Computed properties of Hf2VCN2 (Imm2)

The starting structure is that of HfN (Fm-3m), with 1/3 of the Hf replaced by V and 1/3 of the N replaced by C in one ordered arrangement.

How was it computed?
We optimised the atoms and lattice with plane-wave PBEsol in VASP, keeping the symmetry. For comparison we relaxed it with the machine-learned potential PET-OMat-S.

Computing times, on virtual CPUs of a shared Intel Xeon server
Method | k-points | One run
PBEsol (VASP) | 12×12×12 | 2 min on 2 CPUs
r2SCAN+rVV10 (VASP) | 12×12×12 | 4.1 min on 4 CPUs
PET-OMat-S | n/a | under 1 s on 1 CPU
One run is the wall time to compute the 6-atom cell from scratch, at fixed geometry with those k-points, plus any analysis of its bands, orbitals and charges, which differs between methods.

The properties listed below are for a state without spin. A further run found that under PBEsol a magnetic state lies lower, so the missing moment comes from the set-up and isn't that functional's prediction. Bulk Hf2VCN2 was computed without spin, since parallel spins gain little or nothing in it. At its relaxed geometry under PBEsol, an antiparallel start keeps its moments and ends about 35 meV per magnetic atom lower, so the moment, gap and stability given are not the ground state's. The formation energy's elemental references include diamond-cubic C. The density of states is a broadened average over interpolated bands, and can be 20% or more from the value at the Fermi level itself.

What does the calculation predict?
Formation energy (eV/atom): PBEsol gives −1.407, PET-OMat-S gives −1.302
Volume per atom (Å³): PBEsol gives 10.75, PET-OMat-S gives 11.09
Bulk modulus (GPa): PET-OMat-S gives 245
Density of states at E_F (states/eV per atom): PBEsol gives 0.48

It has no band gap in PBEsol, and the states at the Fermi level are mainly V d.

What is known of its stability?
At 0 K, PET-OMat-S finds no imaginary vibration in a supercell of 48 atoms.

Where are the atoms?
data_Hf2VCN2
_symmetry_space_group_name_H-M 'Imm2'
_symmetry_Int_Tables_number 44
_cell_length_a 3.119
_cell_length_b 4.433
_cell_length_c 9.331
_cell_angle_alpha 90
_cell_angle_beta 90
_cell_angle_gamma 90
loop_
_atom_site_label
_atom_site_fract_x
_atom_site_fract_y
_atom_site_fract_z
C1 0.5 0 0.1745
N1 0.5 0 0.4987
N2 0 0.5 0.3331
V1 0 0 0.3212
Hf1 0 0 0.0023
Hf2 0 0 0.6702